Magnetic moments of Gd3Pd20P6 (Fm-3m)

The starting structure is Materials Project mp-1213489.

VASP relaxed the atoms and the lattice in PBE+U, with PBE PAW potentials (P, Pd, Gd), a 520 eV cutoff, Gaussian smearing of 0.1 eV, U = 6 eV on Gd f and 4×4×4 k-points along the computed cell's own vectors. The spins are collinear and spin–orbit coupling is left out, so no moment has an orbital part. An atom's moment is the part within a sphere round it, so the atoms' moments needn't add up to the cell's. In a test, a search of spin orders like the one below ended with antiparallel spins for three in four known antiferromagnets, and with parallel ones for seven in eight ferromagnets.

Computing times, on virtual CPUs of a shared Intel Xeon server
Method | k-points | Work | Runs | Total CPU time
PBE+U (VASP) | 4×4×4 | 1 cell of 29 atoms, relaxed | 4 | 6.4 h
A total includes any relaxation, mostly from another method's geometry, and further runs for band edges, spin states, other properties or references, whose cells and meshes can differ.

The PBE+U formation energy is against the pure elements, each relaxed by the same method, and has no fitted corrections. In a test on known compounds, such values lay typically 0.05 eV per atom from measured enthalpies, and over 0.18 in one case of ten. It doesn't show whether the crystal is stable against other compounds.

The crystal is cubic (Fm-3m). Its 29-atom cell in JSON:
{"lattice_angstrom": [[0.0, 6.1507, 6.1507], [6.1507, 0.0, 6.1507], [6.1507, 6.1507, 0.0]], "species": ["P", "P", "P", "P", "P", "P", "Pd", "Pd", "Pd", "Pd", "Pd", "Pd", "Pd", "Pd", "Pd", "Pd", "Pd", "Pd", "Pd", "Pd", "Pd", "Pd", "Pd", "Pd", "Pd", "Pd", "Gd", "Gd", "Gd"], "fractional": [[0.7371, 0.2629, 0.2629], [0.2629, 0.7371, 0.7371], [0.2629, 0.7371, 0.2629], [0.7371, 0.2629, 0.7371], [0.2629, 0.2629, 0.7371], [0.7371, 0.7371, 0.2629], [0.3853, 0.3853, 0.3853], [0.6147, 0.6147, 0.6147], [0.3853, 0.3853, 0.844], [0.3853, 0.844, 0.3853], [0.6147, 0.6147, 0.156], [0.6147, 0.156, 0.6147], [0.844, 0.3853, 0.3853], [0.156, 0.6147, 0.6147], [0.3461, 0.0, 0.0], [0.6539, 0.0, 0.0], [0.0, 0.3461, 0.6539], [0.0, 0.6539, 0.3461], [0.0, 0.3461, 0.0], [0.6539, 0.0, 0.3461], [0.0, 0.6539, 0.0], [0.3461, 0.0, 0.6539], [0.0, 0.0, 0.3461], [0.0, 0.0, 0.6539], [0.6539, 0.3461, 0.0], [0.3461, 0.6539, 0.0], [0.25, 0.25, 0.25], [0.75, 0.75, 0.75], [0.0, 0.0, 0.0]]}

Spin moments in μB, in the same order of atoms:
PBE+U: 0.00 0.00 0.00 0.00 0.00 0.00 0.00 0.00 0.00 0.00 0.00 0.00 0.00 0.00 0.00 0.00 0.00 0.00 0.00 0.00 0.00 0.00 0.00 0.00 0.00 0.00 6.90 6.90 6.90

Property | Method and value
Net spin moment of the 29-atom cell | PBE+U gives 21.51 μB
Formation energy | PBE+U gives −0.722 eV/atom
Volume | PBE+U gives 16.05 Å³ per atom

In PBE+U the state given has parallel spins, and no gap or one of under 0.1 eV. Its spins started with sizes of 7 μB on Gd. The crystal was first relaxed from a start with parallel spins, and two other patterns of signs were then tried at that geometry. The first state is the one given. The nearest other had antiparallel spins that don't cancel, with a net moment of 7.24 μB for this cell, and lay 2 meV per atom of Gd above it. So small a difference leaves the true order open. The relaxation kept the symmetry of the atoms and their starting spins. Any distortions of under 0.02 Å were then averaged out.